Relaxed structures: CuFeSeTe

In CuFeSeTe, every Fe atom was replaced by V, Mn or Ni. Each began in the structure of CuFeSeTe, and the atoms and the lattice relaxed within its symmetry.

CuVSeTe (Pmm2), spin-polarized, relaxed in rev-vdW-DF2 (VASP):
{"group": "Pmm2", "cell": {"a": 3.804, "b": 3.924, "c": 5.949}, "sites": [["Cu", "1d", 0.5, 0.5, 0.9971], ["Se", "1b", 0, 0.5, 0.7406], ["Te", "1c", 0.5, 0, 0.2847], ["V", "1a", 0, 0, 0.9776]]}

CuNiSeTe (Pmm2), held on the lattice of CuFeSeTe, relaxed in rev-vdW-DF2 (VASP):
{"group": "Pmm2", "cell": {"a": 3.883, "b": 3.885, "c": 5.708}, "sites": [["Cu", "1d", 0.5, 0.5, 0.987], ["Ni", "1a", 0, 0, 0.9894], ["Se", "1b", 0, 0.5, 0.7376], ["Te", "1c", 0.5, 0, 0.2861]]}
